Relaxed structures: Fe6Cu3PdNi2

Biaxial strain was applied to Fe6Cu3PdNi2 in the (001) plane. Positive strain is tensile. The atoms and the rest of the lattice relaxed, so that the only stress is the imposed one.

Fe6Cu3PdNi2 (P4/mmm), -0.75% biaxial strain in the (001) plane, spin-polarized, relaxed in PBEsol:
{"group": "P4/mmm", "cell": {"a": 2.509, "c": 21.769}, "sites": [["Cu", "1d", 0.5, 0.5, 0.5], ["Cu", "2h", 0.5, 0.5, 0.1736], ["Fe", "2g", 0, 0, 0.0902], ["Fe", "2g", 0, 0, 0.2573], ["Fe", "2g", 0, 0, 0.4163], ["Ni", "2h", 0.5, 0.5, 0.3368], ["Pd", "1c", 0.5, 0.5, 0]]}

Fe6Cu3PdNi2 (P4/mmm), -0.75% biaxial strain in the (001) plane, spin-polarized, relaxed in r2SCAN:
{"group": "P4/mmm", "cell": {"a": 2.54, "c": 22.048}, "sites": [["Cu", "1d", 0.5, 0.5, 0.5], ["Cu", "2h", 0.5, 0.5, 0.1737], ["Fe", "2g", 0, 0, 0.0901], ["Fe", "2g", 0, 0, 0.258], ["Fe", "2g", 0, 0, 0.4157], ["Ni", "2h", 0.5, 0.5, 0.3369], ["Pd", "1c", 0.5, 0.5, 0]]}

Fe6Cu3PdNi2 (P4/mmm), -1.5% biaxial strain in the (001) plane, spin-polarized, relaxed in PBEsol:
{"group": "P4/mmm", "cell": {"a": 2.49, "c": 21.953}, "sites": [["Cu", "1d", 0.5, 0.5, 0.5], ["Cu", "2h", 0.5, 0.5, 0.1737], ["Fe", "2g", 0, 0, 0.0902], ["Fe", "2g", 0, 0, 0.2573], ["Fe", "2g", 0, 0, 0.4163], ["Ni", "2h", 0.5, 0.5, 0.3368], ["Pd", "1c", 0.5, 0.5, 0]]}

Fe6Cu3PdNi2 (P4/mmm), -1.5% biaxial strain in the (001) plane, spin-polarized, relaxed in r2SCAN:
{"group": "P4/mmm", "cell": {"a": 2.521, "c": 22.227}, "sites": [["Cu", "1d", 0.5, 0.5, 0.5], ["Cu", "2h", 0.5, 0.5, 0.1737], ["Fe", "2g", 0, 0, 0.09], ["Fe", "2g", 0, 0, 0.2579], ["Fe", "2g", 0, 0, 0.4156], ["Ni", "2h", 0.5, 0.5, 0.3367], ["Pd", "1c", 0.5, 0.5, 0]]}

Fe6Cu3PdNi2 (P4/mmm), -2.25% biaxial strain in the (001) plane, spin-polarized, relaxed in PBEsol:
{"group": "P4/mmm", "cell": {"a": 2.471, "c": 22.142}, "sites": [["Cu", "1d", 0.5, 0.5, 0.5], ["Cu", "2h", 0.5, 0.5, 0.1738], ["Fe", "2g", 0, 0, 0.0902], ["Fe", "2g", 0, 0, 0.2574], ["Fe", "2g", 0, 0, 0.4162], ["Ni", "2h", 0.5, 0.5, 0.3368], ["Pd", "1c", 0.5, 0.5, 0]]}

Fe6Cu3PdNi2 (P4/mmm), -2.25% biaxial strain in the (001) plane, spin-polarized, relaxed in r2SCAN:
{"group": "P4/mmm", "cell": {"a": 2.502, "c": 22.408}, "sites": [["Cu", "1d", 0.5, 0.5, 0.5], ["Cu", "2h", 0.5, 0.5, 0.1736], ["Fe", "2g", 0, 0, 0.0899], ["Fe", "2g", 0, 0, 0.258], ["Fe", "2g", 0, 0, 0.4155], ["Ni", "2h", 0.5, 0.5, 0.3367], ["Pd", "1c", 0.5, 0.5, 0]]}

Fe6Cu3PdNi2 (P4/mmm), -2.25% biaxial strain in the (001) plane, other dimensions held, spin-polarized, relaxed in PBEsol:
{"group": "P4/mmm", "cell": {"a": 2.471, "c": 21.579}, "sites": [["Cu", "1d", 0.5, 0.5, 0.5], ["Cu", "2h", 0.5, 0.5, 0.1739], ["Fe", "2g", 0, 0, 0.0906], ["Fe", "2g", 0, 0, 0.2573], ["Fe", "2g", 0, 0, 0.4168], ["Ni", "2h", 0.5, 0.5, 0.3371], ["Pd", "1c", 0.5, 0.5, 0]]}

Fe6Cu3PdNi2 (P4/mmm), -2.25% biaxial strain in the (001) plane, other dimensions held, spin-polarized, relaxed in r2SCAN:
{"group": "P4/mmm", "cell": {"a": 2.502, "c": 21.856}, "sites": [["Cu", "1d", 0.5, 0.5, 0.5], ["Cu", "2h", 0.5, 0.5, 0.1738], ["Fe", "2g", 0, 0, 0.0904], ["Fe", "2g", 0, 0, 0.2577], ["Fe", "2g", 0, 0, 0.416], ["Ni", "2h", 0.5, 0.5, 0.3368], ["Pd", "1c", 0.5, 0.5, 0]]}
